Relaxed structures: MgCo2O4

One point defect at a time was put into MgCo2O4: O vacancy; Co vacancy. The perfect cell has 28 atoms. Its lattice was held, and the atoms relaxed.

A neutral O vacancy in MgCo2O4 (Fd-3m), 28-atom cell, relaxed in r2SCAN:
27
Lattice="4.0407 0 4.0407 4.0407 0 -4.0407 0 8.0814 0" pbc="T T T"
O 3.159 4.915 -3.146
Co 3.073 3.044 -3.043
O 2.932 1.126 -2.911
Mg 2.023 6.053 -2.018
O 1.13 1.126 -1.109
O 2.931 2.926 -1.109
O 5.162 5.15 -1.126
Co 3.035 1.018 -1.006
Co 0.998 3.044 -0.968
Co 5.05 7.069 -1.018
O 4.947 0.916 -0.908
O 0.895 4.915 -0.882
O 3.142 7.188 -0.898
Mg 4.053 4.037 0.012
O 3.132 0.916 0.906
O 4.937 7.188 0.897
Co 5.06 1.023 1.019
Co 0.991 4.997 0.991
Co 3.023 7.069 1.009
O 5.177 2.912 1.137
O 2.915 5.15 1.121
O 1.122 6.953 1.122
Mg 1.954 2.092 1.954
O 2.914 6.945 2.914
Co 3.026 5.044 3.026
O 3.15 3.133 3.15
Mg 4.032 8.08 4.032

A neutral O vacancy in MgCo2O4 (Fd-3m), 28-atom cell, relaxed in PBE:
27
Lattice="4.0827 0 4.0827 4.0827 0 -4.0827 0 8.1654 0" pbc="T T T"
O 3.201 4.956 -3.181
Co 3.11 3.078 -3.078
O 2.959 1.143 -2.939
Mg 2.045 6.116 -2.038
O 1.144 1.143 -1.124
O 2.956 2.956 -1.127
O 5.217 5.206 -1.142
Co 3.066 1.031 -1.017
Co 1.005 3.078 -0.973
Co 5.103 7.143 -1.029
O 4.993 0.924 -0.915
O 0.902 4.956 -0.882
O 3.178 7.268 -0.905
Mg 4.092 4.075 0.009
O 3.168 0.924 0.91
O 4.985 7.267 0.903
Co 5.112 1.037 1.029
Co 0.999 5.04 0.999
Co 3.053 7.143 1.02
O 5.229 2.932 1.146
O 2.94 5.206 1.134
O 1.141 7.03 1.141
Mg 1.971 2.118 1.971
O 2.942 7.013 2.942
Co 3.058 5.095 3.058
O 3.192 3.169 3.192
Mg 4.075 0.003 4.075

A neutral Co vacancy in MgCo2O4 (Fd-3m), 28-atom cell, spin-polarized, relaxed in r2SCAN:
{"group": "P2/m", "cell": {"a": 5.714, "b": 5.714, "c": 8.081, "beta": 90.0}, "sites": [["Co", "1b", 0, 0.5, 0], ["Co", "1e", 0.5, 0.5, 0], ["Co", "1g", 0.5, 0, 0.5], ["Co", "4o", 0.2537, 0.2464, 0.7488], ["Mg", "2m", 0.2409, 0, 0.1209], ["Mg", "2n", 0.2506, 0.5, 0.3804], ["O", "2m", 0.0522, 0, 0.7656], ["O", "2m", 0.4817, 0, 0.7374], ["O", "2n", 0.0305, 0.5, 0.762], ["O", "2n", 0.4749, 0.5, 0.7663], ["O", "4o", 0.2521, 0.2813, 0.9863], ["O", "4o", 0.2786, 0.2337, 0.5272]]}

A neutral Co vacancy in MgCo2O4 (Fd-3m), 28-atom cell, spin-polarized, relaxed in PBE:
{"group": "P2/m", "cell": {"a": 5.774, "b": 5.774, "c": 8.165, "beta": 90.0}, "sites": [["Co", "1b", 0, 0.5, 0], ["Co", "1e", 0.5, 0.5, 0], ["Co", "1g", 0.5, 0, 0.5], ["Co", "4o", 0.2529, 0.2465, 0.7489], ["Mg", "2m", 0.2409, 0, 0.1203], ["Mg", "2n", 0.2526, 0.5, 0.3813], ["O", "2m", 0.0529, 0, 0.7676], ["O", "2m", 0.4814, 0, 0.7369], ["O", "2n", 0.0303, 0.5, 0.7626], ["O", "2n", 0.4739, 0.5, 0.7673], ["O", "4o", 0.2524, 0.2829, 0.9864], ["O", "4o", 0.2789, 0.2336, 0.5276]]}
